Relaxed structures: Ag2In3

Films of Ag2In3 were cut with (0001) or (10-10) faces. Each has the bulk's composition, and bare surfaces. The in-plane lattice was held at the bulk's, and all atoms relaxed.

The (0001) surface of Ag2In3 (P-3m1), 11.7 Å film, relaxed in PBEsol (Quantum ESPRESSO):
10
Lattice="4.6881 0 0 -2.344 4.06 0 0 0 22.9927" pbc="T T F"
In 0 2.707 6.501
Ag 2.344 1.353 7.501
In 0 0 8.449
Ag 0 2.707 9.611
In 2.344 1.353 10.54
In 0 2.707 12.453
Ag 2.344 1.353 13.382
In 0 0 14.544
Ag 0 2.707 15.492
In 2.344 1.353 16.492

The (10-10) surface of Ag2In3 (P-3m1), 12.2 Å film, relaxed in PBEsol (Quantum ESPRESSO):
15
Lattice="4.6881 0 0 0 5.8266 0 0 0 23.8382" pbc="T T F"
In 0 3.683 6.468
Ag 0 0.897 6.772
In 2.344 5.468 7.538
In 0 2.14 9.269
Ag 0 4.995 9.288
Ag 2.344 0.839 10.409
In 2.344 3.746 10.593
In 0 0 11.919
In 2.344 2.081 13.245
Ag 2.344 4.988 13.429
Ag 0 0.832 14.551
In 0 3.686 14.569
In 2.344 0.359 16.3
Ag 0 4.93 17.066
In 0 2.143 17.371
